CaMo2O6 (C2/m)

CaMo2O6 was modelled from CaCr2O6 (C2/m) by replacing Cr by Mo.

Method
VASP relaxed the cell in r2SCAN, with PBE PAW potentials (O, Ca_sv, Mo_sv), a 520 eV cutoff, Gaussian smearing of 0.1 eV. That geometry also served for the hybrid HSE06 (VASP). A copy was also relaxed with PBEsol (Quantum ESPRESSO) and the machine-learned potential PET-OMat-S.

Computing times, on virtual CPUs of a shared Intel Xeon server
Method | k-points | One run
r2SCAN (VASP) | 9×9×5 | not given
r2SCAN (GPAW) | 9×9×5 | 17 min on 8 CPUs
PBEsol (Quantum ESPRESSO) | 9×9×5 | not given
mBEEF (VASP) | 9×9×5 | not given
HSE06 (VASP) | 5×5×3 | not given
PET-OMat-S | n/a | under 1 s on 1 CPU
PBEsol+DMFT (w2dynamics) | 10×10×6 | not given
One run is the wall time to compute the 9-atom cell from scratch, at fixed geometry with those k-points, plus any analysis of its bands, orbitals and charges, which differs between methods. DMFT's k-points and times are for primitive cells, which can have fewer atoms, and one run covers its bands and all the iterations of its loop.

The spins were started parallel, and another order may lie lower.

Properties
Property | Method and value
Band gap (eV) | r2SCAN gives 0.76, HSE06 gives 2.05, PBEsol gives 0.18
Formation energy (eV/atom) | r2SCAN gives −2.409, PBEsol gives −2.221
Spin moment per atom (μB) | r2SCAN gives 0.22, HSE06 gives 0.22, PBEsol gives 0.22
Volume per atom (Å³) | r2SCAN gives 15.40, PBEsol gives 15.38, PET-OMat-S gives 17.15
Bulk modulus (GPa) | PET-OMat-S gives 52
Harmonic-mean hole mass (m_e) | r2SCAN gives 2.13

In r2SCAN the valence edge is mainly Mo d and O p; the conduction edge is mainly Mo d. Dynamical mean-field theory (PBEsol+DMFT in w2dynamics; U = 3.7 eV and J = 0.53 eV on Mo d; a static U of 8 eV on O p) describes the paramagnet at 600 K. Such results depend on U and J, and a gap is typically 0.6 eV off. The paramagnet is an insulator, whose states are 76% Mo d just below the gap and 73% just above. It has a gap of about 0.6 eV and unscreened d moments of up to 0.9 μB.

Stability
At 0 K, PET-OMat-S finds no imaginary vibration in a supercell of 72 atoms.

Structure
data_CaMo2O6
_symmetry_space_group_name_H-M 'C2/m'
_symmetry_Int_Tables_number 12
_cell_length_a 10.462
_cell_length_b 3.874
_cell_length_c 7.138
_cell_angle_alpha 90
_cell_angle_beta 106.59
_cell_angle_gamma 90
loop_
_atom_site_label
_atom_site_fract_x
_atom_site_fract_y
_atom_site_fract_z
O1 0.0717 0 0.716
O2 0.2455 0 0.3892
O3 0.634 0 0.1163
Ca1 0 0 0
Mo1 0.2241 0 0.667

Ca has 6 O at 2.35 to 2.40 Å; Mo has 5 O at 1.73 to 2.06 Å.